Crystal record: Ti2Pt2GaSb (I-42d)

The starting structure is a calculated one from the Open Quantum Materials Database.

Method
The geometry is from r2SCAN (our DFT code, 500 eV cutoff) under symmetry constraints. Single-point runs followed with the hybrid HSE06 (our DFT code). Values from PBEsol (our DFT code) follow a separate relaxation.

Computing times, on virtual CPUs of a shared AMD EPYC server
Method | k-points | One run
r2SCAN (our DFT code) | 6×6×6 | 2.4 min on 1 CPU
r2SCAN (VASP) | 6×6×6 | not given
PBEsol (our DFT code) | 6×6×6 | 82 s on 1 CPU
LAK (VASP) | 6×6×6 | not given
TASK (VASP) | 6×6×6 | not given
HSE06 (our DFT code) | 4×4×4 | 1.7 min on 4 CPUs
HSE12s (our DFT code) | 4×4×4 | 85 s on 4 CPUs
One run is the wall time to compute the 12-atom cell from scratch, at fixed geometry with those k-points, plus any analysis of its bands, orbitals and charges, which differs between methods.

Spin-orbit coupling is left out of the properties listed below, though the crystal holds Pt and Sb.

Structure
The crystal is tetragonal (I-42d). Its primitive cell in fractional coordinates:
a, b, c = 7.445, 7.445, 7.445 Å; α, β, γ = 131.74°, 131.74°, 70.65°
Ti 0.9938 0.4938 0.5
Ti 0.5062 0.0062 0.5
Ti 0.7562 0.7562 0
Ti 0.2438 0.2438 0
Ga 0.75 0.25 0.5
Ga 0 0 0
Sb 0.25 0.75 0.5
Sb 0.5 0.5 0
Pt 0.6337 0.625 0.5087
Pt 0.375 0.8837 0.0087
Pt 0.1163 0.125 0.4913
Pt 0.875 0.3663 0.9913

Properties
Band gap (eV): r2SCAN gives 0.93, HSE06 gives 1.42, PBEsol gives 0.74
Formation energy (eV/atom): r2SCAN gives −0.961, PBEsol gives −0.846
Volume per atom (Å³): r2SCAN gives 18.76, PBEsol gives 18.46
Bulk modulus (GPa): PBEsol gives 153
Harmonic-mean hole mass (m_e): r2SCAN gives 0.78, PBEsol gives 0.83
Shear modulus (GPa): PBEsol gives 59

In r2SCAN the gap is direct; the valence edge is mainly Ti d; the conduction edge is mainly Ti d.

Stability
At 0 K, PBEsol finds no imaginary vibration at the zone centre.